Relaxed structures: Cs2PtF6

In Cs2PtF6, every Cs atom was replaced by Na, K or Tl. Each began in the structure of Cs2PtF6, and the atoms and the lattice relaxed within its symmetry.

Cs2PtF6 (Fm-3m), relaxed in HSE06 (VASP):
{"group": "Fm-3m", "cell": {"a": 9.172}, "sites": [["Cs", "8c", 0.25, 0.25, 0.25], ["F", "24e", 0, 0, 0.2119], ["Pt", "4a", 0, 0, 0]]}

Cs2PtF6 (Fm-3m), relaxed in vdW-DF2 (SIESTA):
{"group": "Fm-3m", "cell": {"a": 9.139}, "sites": [["Cs", "8c", 0.25, 0.25, 0.25], ["F", "24e", 0, 0, 0.2205], ["Pt", "4a", 0, 0, 0]]}

Na2PtF6 (Fm-3m), unstable to distortion according to a learned potential, relaxed in PBEsol (GPAW):
{"group": "Fm-3m", "cell": {"a": 7.881}, "sites": [["F", "24e", 0, 0, 0.2452], ["Na", "8c", 0.25, 0.25, 0.25], ["Pt", "4a", 0, 0, 0]]}

Na2PtF6 (Fm-3m), unstable to distortion according to a learned potential, relaxed in r2SCAN (VASP):
{"group": "Fm-3m", "cell": {"a": 7.826}, "sites": [["F", "24e", 0, 0, 0.2482], ["Na", "8c", 0.25, 0.25, 0.25], ["Pt", "4a", 0, 0, 0]]}

Na2PtF6 (Fm-3m), unstable to distortion according to a learned potential, relaxed in vdW-DF2 (SIESTA):
{"group": "Fm-3m", "cell": {"a": 8.018}, "sites": [["F", "24e", 0, 0, 0.249], ["Na", "8c", 0.25, 0.25, 0.25], ["Pt", "4a", 0, 0, 0]]}

K2PtF6 (Fm-3m), unstable to distortion according to a learned potential, relaxed in PBEsol (GPAW):
{"group": "Fm-3m", "cell": {"a": 8.277}, "sites": [["F", "24e", 0, 0, 0.2342], ["K", "8c", 0.25, 0.25, 0.25], ["Pt", "4a", 0, 0, 0]]}

K2PtF6 (Fm-3m), unstable to distortion according to a learned potential, relaxed in r2SCAN (VASP):
{"group": "Fm-3m", "cell": {"a": 8.236}, "sites": [["F", "24e", 0, 0, 0.237], ["K", "8c", 0.25, 0.25, 0.25], ["Pt", "4a", 0, 0, 0]]}

K2PtF6 (Fm-3m), unstable to distortion according to a learned potential, relaxed in vdW-DF2 (SIESTA):
{"group": "Fm-3m", "cell": {"a": 8.415}, "sites": [["F", "24e", 0, 0, 0.2386], ["K", "8c", 0.25, 0.25, 0.25], ["Pt", "4a", 0, 0, 0]]}

Tl2PtF6 (Fm-3m), relaxed in HSE06 (VASP):
{"group": "Fm-3m", "cell": {"a": 8.798}, "sites": [["F", "24e", 0, 0, 0.2206], ["Pt", "4a", 0, 0, 0], ["Tl", "8c", 0.25, 0.25, 0.25]]}

Tl2PtF6 (Fm-3m), relaxed in PBEsol (GPAW):
{"group": "Fm-3m", "cell": {"a": 8.523}, "sites": [["F", "24e", 0, 0, 0.2279], ["Pt", "4a", 0, 0, 0], ["Tl", "8c", 0.25, 0.25, 0.25]]}

Tl2PtF6 (Fm-3m), relaxed in r2SCAN (VASP):
{"group": "Fm-3m", "cell": {"a": 8.543}, "sites": [["F", "24e", 0, 0, 0.229], ["Pt", "4a", 0, 0, 0], ["Tl", "8c", 0.25, 0.25, 0.25]]}

Tl2PtF6 (Fm-3m), relaxed in vdW-DF2 (SIESTA):
{"group": "Fm-3m", "cell": {"a": 8.854}, "sites": [["F", "24e", 0, 0, 0.2272], ["Pt", "4a", 0, 0, 0], ["Tl", "8c", 0.25, 0.25, 0.25]]}

Tl2PtF6 (Fm-3m), held on the lattice of Cs2PtF6, relaxed in HSE06 (VASP):
{"group": "Fm-3m", "cell": {"a": 9.173}, "sites": [["F", "24e", 0, 0, 0.2119], ["Pt", "4a", 0, 0, 0], ["Tl", "8c", 0.25, 0.25, 0.25]]}

Tl2PtF6 (Fm-3m), held on the lattice of Cs2PtF6, relaxed in PBEsol (GPAW):
{"group": "Fm-3m", "cell": {"a": 8.971}, "sites": [["F", "24e", 0, 0, 0.2168], ["Pt", "4a", 0, 0, 0], ["Tl", "8c", 0.25, 0.25, 0.25]]}

Tl2PtF6 (Fm-3m), held on the lattice of Cs2PtF6, relaxed in r2SCAN (VASP):
{"group": "Fm-3m", "cell": {"a": 9.011}, "sites": [["F", "24e", 0, 0, 0.2174], ["Pt", "4a", 0, 0, 0], ["Tl", "8c", 0.25, 0.25, 0.25]]}

Tl2PtF6 (Fm-3m), held on the lattice of Cs2PtF6, relaxed in vdW-DF2 (SIESTA):
{"group": "Fm-3m", "cell": {"a": 9.137}, "sites": [["F", "24e", 0, 0, 0.2205], ["Pt", "4a", 0, 0, 0], ["Tl", "8c", 0.25, 0.25, 0.25]]}
